Orthorhombic Rb2NbCl3F from first principles

Rb2NbCl3F was modelled from Rb2VCl3F (Immm) by replacing V by Nb.

Our DFT code relaxed the cell in r2SCAN, with our DFT code's soft PAW datasets, plane waves to 500 eV, Gaussian smearing of 0.1 eV. A copy was also relaxed with the hybrid HSE06 (our DFT code) and PBEsol (our DFT code).

Computing times, on virtual CPUs of a shared AMD EPYC server
Method | k-points | One run
r2SCAN (our DFT code) | 9×9×9 | 1.8 min on 1 CPU
PBEsol (our DFT code) | 9×9×9 | 52 s on 1 CPU
SCAN+rVV10 (VASP) | 9×9×9 | not given
HSE06 (our DFT code) | 9×9×9 | 60 s on 12 CPUs
One run is the wall time to compute the 7-atom cell from scratch, at fixed geometry with those k-points, plus any analysis of its bands, orbitals and charges, which differs between methods.

HSE06 tends to make a metal's bands too wide and its moments too large, so a GGA is often nearer to measurement. The density of states is a broadened average over interpolated bands, and can be 20% or more from the value at the Fermi level itself.

{"space_group": "Immm (No. 71)", "abc_angstrom": [4.308, 4.945, 16.693], "angles": [90, 90, 90], "sites": [["F", "2b", 0.5, 0, 0], ["Cl", "2d", 0, 0.5, 0], ["Cl", "4i", 0, 0, 0.1566], ["Nb", "2a", 0, 0, 0], ["Rb", "4i", 0, 0, 0.3553]]}

Property | Method and value
Formation energy (eV/atom) | r2SCAN gives −1.865, HSE06 gives −1.688, PBEsol gives −1.659
Volume per atom (Å³) | r2SCAN gives 25.40, HSE06 gives 26.25, PBEsol gives 24.49
Bulk modulus (GPa) | PBEsol gives 35
Density of states at E_F (states/eV per atom) | r2SCAN gives 0.67, HSE06 gives 0.24, PBEsol gives 0.61
Shear modulus (GPa) | PBEsol gives 14
Debye temperature from elasticity (K) | PBEsol gives 223

It has no band gap in r2SCAN, and the states at the Fermi level are mainly Nb d. It has none in HSE06 either. PBEsol+DMFT in the program w2dynamics has no result, as its moments came out too far above those with which the cell was relaxed.

At 0 K, r2SCAN finds no imaginary vibration at the zone centre, though the machine-learned potential MACE-MPA-0 finds it unstable, with imaginary vibration in a supercell of 56 atoms (down to 42i cm⁻¹).